Relaxed structures: Sr2HfSnO6

In Sr2HfSnO6, every Sr atom was replaced by Ca or Ba. Each began in the structure of Sr2HfSnO6, and the atoms and the lattice relaxed within its symmetry.

Ca2HfSnO6 (Fm-3m), unstable to distortion according to a learned potential, relaxed in PBEsol (VASP):
{"group": "Fm-3m", "cell": {"a": 8.081}, "sites": [["Ca", "8c", 0.25, 0.25, 0.25], ["Hf", "4a", 0, 0, 0], ["O", "24e", 0, 0, 0.2504], ["Sn", "4b", 0, 0, 0.5]]}

Ca2HfSnO6 (Fm-3m), held on the lattice of Sr2HfSnO6, relaxed in PBEsol (VASP):
{"group": "Fm-3m", "cell": {"a": 8.155}, "sites": [["Ca", "8c", 0.25, 0.25, 0.25], ["Hf", "4a", 0, 0, 0], ["O", "24e", 0, 0, 0.2502], ["Sn", "4b", 0, 0, 0.5]]}
